Crystal record: CsK2MnF7 (P4/mbm)

The starting structure is that of Cs3CrF7 (P4/mbm), with Cr replaced by Mn, and the Cs on one of its sites replaced by K.

VASP relaxed the atoms and the lattice in PBE+U, with PBE PAW potentials (F, K_sv, Mn_pv, Cs_sv), a 520 eV cutoff, Gaussian smearing of 0.05 eV, U = 3.9 eV on Mn d and 3×3×4 k-points along the computed cell's own vectors. r2SCAN was run once at that geometry, with no U, from the same starting spins. The spins are collinear and spin–orbit coupling is left out, so no moment has an orbital part. An atom's moment is the part within a sphere round it, so the atoms' moments needn't add up to the cell's. In a test, such moments on V to Ni lay typically 0.2 to 0.4 μB from measured ordered moments. In a test, a search of spin orders like the one below ended with antiparallel spins for three in four known antiferromagnets, and with parallel ones for seven in eight ferromagnets.

Computing times, on virtual CPUs of a shared server
Method | k-points | Work | Runs | Total CPU time
PBE+U (VASP) | 3×3×4 | 1 cell of 22 atoms, relaxed | 3 | 73 min
r2SCAN (VASP) | 3×3×4 | 1 cell of 22 atoms, fixed geometry | 1 | 77 min
A total includes any relaxation, mostly from another method's geometry, and further runs for band edges, spin states, other properties or references, whose cells and meshes can differ.

The PBE+U formation energy is against the pure elements, each relaxed by the same method but with no U on Mn. It includes the fitted corrections of Wang et al. (2021) that the Materials Project uses: −0.462 eV for each F and −1.668 eV for each Mn. In a test on known compounds, such values lay typically 0.05 eV per atom from measured enthalpies, and over 0.18 in one case of ten. It doesn't show whether the crystal is stable against other compounds.

The crystal is tetragonal (P4/mbm). Its 22-atom cell in fractional coordinates:
a, b, c = 8.18, 8.18, 5.845 Å; α, β, γ = 90°, 90°, 90°
F 0.3412 0.1588 0
F 0.1588 0.6588 0
F 0.8894 0.6106 0.2281
F 0.3894 0.8894 0.2281
F 0.8412 0.3412 0
F 0.6588 0.8412 0
F 0.6106 0.1106 0.7719
F 0.6106 0.1106 0.2281
F 0 0 0.5
F 0.1106 0.3894 0.7719
F 0.3894 0.8894 0.7719
F 0.1106 0.3894 0.2281
F 0.5 0.5 0.5
F 0.8894 0.6106 0.7719
K 0.1935 0.6935 0.5
K 0.6935 0.8065 0.5
K 0.3065 0.1935 0.5
K 0.8065 0.3065 0.5
Mn 0.5 0 0
Mn 0 0.5 0
Cs 0.5 0.5 0
Cs 0 0 0

Spin moments in μB, in the same order of atoms:
PBE+U: 0.00 0.00 0.00 0.00 0.00 0.00 0.00 0.00 0.00 0.00 0.00 0.00 0.00 0.00 0.00 0.00 0.00 0.00 2.97 2.97 0.00 0.00
r2SCAN: 0.02 0.02 0.02 0.02 0.02 0.02 0.02 0.02 0.00 0.02 0.02 0.02 0.00 0.02 0.00 0.00 0.00 0.00 2.82 2.82 0.00 0.00

Property | Method and value
Net spin moment of the 22-atom cell | PBE+U gives 6.00 μB, r2SCAN gives 6.00 μB
Formation energy | PBE+U gives −2.914 eV/atom
Volume | PBE+U gives 17.78 Å³ per atom

In PBE+U the state given has parallel spins, and a gap at the computed k-points. Its spins started with sizes of 5 μB on Mn. The crystal was first relaxed from a start with parallel spins, and one other pattern of signs was then tried at that geometry. The first state is the one given. The other had antiparallel spins that cancel, and lay within 1 meV per atom of Mn of it, above or below. So small a difference leaves the true order open. The relaxation kept the symmetry of the atoms and their starting spins. Any distortions of under 0.02 Å were then averaged out.